Tetragonal YFeGa3Ge from first principles

The starting structure is that of YNiGa3Ge (I4mm), with Ni replaced by Fe.

VASP relaxed the atoms and the lattice in PBE, with PBE PAW potentials (Fe_pv, Ga_d, Ge_d, Y_sv), a 520 eV cutoff, Gaussian smearing of 0.1 eV and 5×5×5 k-points along the computed cell's own vectors. The spins are collinear and spin–orbit coupling is left out, so no moment has an orbital part. An atom's moment is the part within a sphere round it, so the atoms' moments needn't add up to the cell's. In a test, such moments on V to Ni lay typically 0.2 to 0.4 μB from measured ordered moments. In a test, a search of spin orders like the one below ended with antiparallel spins for three in four known antiferromagnets, and with parallel ones for seven in eight ferromagnets.

Computing times, on virtual CPUs of a shared server
Method | k-points | Work | Runs | Total CPU time
PBE (VASP) | 5×5×5 | 1 cell of 24 atoms, relaxed | 9 | 22 h
A total includes any relaxation, mostly from another method's geometry, and further runs for band edges, spin states, other properties or references, whose cells and meshes can differ.

The PBE formation energy is against the pure elements, each relaxed by the same method, and has no fitted corrections. In a test on known compounds, such values lay typically 0.05 eV per atom from measured enthalpies, and over 0.18 in one case of ten. It doesn't show whether the crystal is stable against other compounds.

Net spin moment of the 24-atom cell: PBE gives 0.00 μB
Formation energy: PBE gives −0.404 eV/atom
Volume: PBE gives 18.05 Å³ per atom

In PBE the state given has antiparallel spins that cancel, and no gap or one of under 0.1 eV. Its spins started with sizes of 3 μB on Fe. The cell was doubled to hold this order. The crystal was first relaxed from a start with parallel spins, and two other patterns of signs were then tried at that geometry. The lower lay 3 meV per atom of Fe below the first state, so it was relaxed in its turn and is the one given. The first had no atom with a moment of 0.1 μB or more, with a net moment of 0.00 μB for this cell. So small a difference leaves the true order open. The relaxation kept the symmetry of the atoms and their starting spins. Any distortions of under 0.02 Å were then averaged out.

The crystal is tetragonal (I4mm). Its 24-atom cell in fractional coordinates:
a, b, c = 6.002, 6.002, 12.395 Å; α, β, γ = 104.01°, 90°, 90°
Fe 0.5 0.5034 0.0069
Fe 0.5 0.7783 0.5565
Fe 0 0.0034 0.0069
Fe 0 0.2783 0.5565
Ga 0.25 0.4927 0.4854
Ga 0.75 0.4927 0.4854
Ga 0.25 0.6978 0.8957
Ga 0.75 0.6978 0.8957
Ga 0.75 0.3042 0.1084
Ga 0.25 0.3042 0.1084
Ga 0.75 0.9927 0.4854
Ga 0.25 0.9927 0.4854
Ga 0.75 0.1978 0.8957
Ga 0.25 0.1978 0.8957
Ga 0.25 0.8042 0.1084
Ga 0.75 0.8042 0.1084
Ge 0.5 0.1432 0.2864
Ge 0.5 0.872 0.7439
Ge 0 0.6432 0.2864
Ge 0 0.372 0.7439
Y 0.5 0.3518 0.7036
Y 0.5 0.6449 0.2898
Y 0 0.8518 0.7036
Y 0 0.1449 0.2898

Spin moments in μB, in the same order of atoms:
PBE: 0.90 −0.12 −0.90 0.12 0.00 0.00 0.00 0.00 0.00 0.00 0.00 0.00 0.00 0.00 0.00 0.00 0.00 0.00 0.00 0.00 0.00 0.00 0.00 0.00